CdMnSeTe (Cm)

The starting structure is that of CdMnTe2 (R3m), with 1/2 of the Te replaced by Se in one ordered arrangement.

How was it computed?
PBEsol: plane-wave DFT (VASP), gave the structure
SevenNet-l3i5: machine-learned potential, relaxed for itself

Computing times, on virtual CPUs of a shared server
Method | k-points | One run
PBEsol (VASP) | 6×3×6 | 4.3 min on 16 CPUs
SevenNet-l3i5 | n/a | under 1 s on 1 CPU
One run is the wall time to compute the 12-atom cell from scratch, at fixed geometry with those k-points, plus any analysis of its bands, orbitals and charges, which differs between methods.

Spin-orbit coupling is left out of the properties listed below, though the crystal holds Te. The formation energy's elemental references include antiferromagnetic fcc Mn. The spins were started parallel, and another order may lie lower.

What does the calculation predict?
Property | Method and value
Band gap (eV) | PBEsol gives 0.26
Formation energy (eV/atom) | PBEsol gives −0.244, SevenNet-l3i5 gives −0.400
Spin moment per atom (μB) | PBEsol gives 1.25
Volume per atom (Å³) | PBEsol gives 29.09, SevenNet-l3i5 gives 30.61
Bulk modulus (GPa) | SevenNet-l3i5 gives 42

The PBEsol gap is so narrow that the bands may be crossed or inverted.

What is known of its stability?
At 0 K, SevenNet-l3i5 finds no imaginary vibration in a supercell of 24 atoms.

Where are the atoms?
data_CdMnSeTe
_symmetry_space_group_name_H-M 'Cm'
_symmetry_Int_Tables_number 8
_cell_length_a 18.833
_cell_length_b 4.376
_cell_length_c 8.679
_cell_angle_alpha 90
_cell_angle_beta 102.58
_cell_angle_gamma 90
loop_
_atom_site_label
_atom_site_fract_x
_atom_site_fract_y
_atom_site_fract_z
Mn1 0.3228 0 0.1625
Mn2 0.0035 0 0.5232
Mn3 0.6662 0 0.8346
Se1 0.0928 0 0.7876
Se2 0.7518 0 0.1095
Se3 0.7438 0 0.6338
Cd1 0.0057 0 0.9888
Cd2 0.6756 0 0.333
Cd3 0.3248 0 0.6622
Te1 0.4129 0 0.963
Te2 0.0832 0 0.3017
Te3 0.4169 0 0.45